Relaxed structures: MoCo3

In MoCo3, one Co atom in 18 was replaced by Zn or Rh. All runs used one cell of 24 atoms, in which the atoms and the lattice relaxed.

Zn substituting for Co in MoCo3 (P63/mmc), 1 in 18, spin-polarized, relaxed in r2SCAN (doubtful):
24
Lattice="5.1152 0 4.1298 -2.5527 4.3788 4.1237 -2.5527 -4.3788 4.1237" pbc="T T T"
Co -1.245 -0.744 3.081
Co 1.265 -0.738 3.083
Co 0.002 1.42 3.104
Co -1.258 0.758 5.142
Co -1.315 -3.647 5.155
Mo -2.614 -1.447 5.155
Zn 0.004 -1.374 5.157
Mo 2.622 -1.447 5.16
Co 3.877 0.727 5.166
Co 1.266 0.758 5.172
Mo 0.004 2.947 5.157
Co -2.542 2.976 5.151
Co 2.562 -2.972 7.222
Co -3.867 -0.729 7.219
Co -1.257 -0.738 7.231
Co 1.253 -0.744 7.234
Mo -2.547 1.406 7.159
Co 0.006 1.42 7.21
Mo 2.562 1.434 7.222
Co 1.323 3.65 7.219
Mo 0.002 -2.973 7.279
Co -0.003 -1.403 9.287
Co -1.229 0.732 9.283
Co 1.246 0.727 9.278

Zn substituting for Co in MoCo3 (P63/mmc), 1 in 18, spin-polarized, relaxed in PBEsol:
24
Lattice="5.0742 0 4.0487 -2.5378 4.3591 4.0496 -2.5378 -4.3591 4.0496" pbc="T T T"
Co -1.246 -0.727 3.016
Co 1.241 -0.722 3.011
Co 0.004 1.401 3.046
Co -1.318 -3.635 5.054
Mo -2.596 -1.445 5.072
Zn -0.001 -1.368 5.062
Mo 2.594 -1.445 5.051
Co -1.252 0.735 5.053
Co 1.251 0.735 5.07
Co 3.858 0.711 5.061
Co -2.538 2.949 5.064
Mo -0.001 2.928 5.062
Mo -2.536 1.408 7.028
Mo -0.003 -2.951 7.145
Co 2.536 -2.94 7.086
Co -3.853 -0.706 7.095
Co -1.242 -0.722 7.112
Co 1.245 -0.727 7.107
Co -0.005 1.401 7.078
Mo 2.536 1.441 7.086
Co 1.314 3.653 7.078
Co -0.001 -1.41 9.109
Co -1.221 0.724 9.119
Co 1.215 0.711 9.111

Rh substituting for Co in MoCo3 (P63/mmc), 1 in 18, spin-polarized, relaxed in r2SCAN:
24
Lattice="5.082 0 4.1333 -2.5405 4.3931 4.1327 -2.5405 -4.3931 4.1327" pbc="T T T"
Co -1.258 -0.701 3.077
Co 1.267 -0.708 3.077
Co 0.002 1.437 3.094
Co -1.31 -3.7 5.164
Mo -2.588 -1.462 5.169
Mo 2.589 -1.462 5.163
Rh 0 -1.43 5.166
Co -1.263 0.742 5.161
Co 1.264 0.742 5.171
Co 3.841 0.717 5.169
Mo 0 2.924 5.166
Co -2.537 2.955 5.166
Co 2.541 -2.957 7.233
Co -3.844 -0.717 7.233
Mo -2.545 1.433 7.202
Co -0.001 1.437 7.238
Mo 2.541 1.469 7.233
Co 1.305 3.676 7.232
Mo 0.006 -2.96 7.263
Co -1.267 -0.708 7.255
Co 1.258 -0.701 7.255
Co -0.003 -1.438 9.299
Co -1.23 0.693 9.301
Co 1.241 0.717 9.297

Rh substituting for Co in MoCo3 (P63/mmc), 1 in 18, spin-polarized, relaxed in PBEsol:
24
Lattice="5.0717 0 4.0517 -2.5358 4.3805 4.0516 -2.5358 -4.3805 4.0516" pbc="T T T"
Co -1.249 -0.699 3.013
Co 1.253 -0.703 3.013
Co 0.002 1.42 3.034
Co -1.312 -3.686 5.062
Mo -2.584 -1.46 5.068
Mo 2.584 -1.46 5.061
Rh 0 -1.414 5.065
Co -1.249 0.735 5.059
Co 1.249 0.735 5.07
Co 3.848 0.71 5.068
Mo 0 2.92 5.065
Co -2.531 2.964 5.061
Mo 0.003 -2.953 7.124
Co 2.536 -2.959 7.09
Co -3.847 -0.71 7.09
Co -1.253 -0.703 7.116
Co 1.249 -0.699 7.116
Mo -2.539 1.427 7.057
Co -0.002 1.42 7.095
Mo 2.536 1.459 7.09
Co 1.311 3.67 7.09
Co -0.005 -1.417 9.12
Co -1.224 0.694 9.119
Co 1.224 0.71 9.113
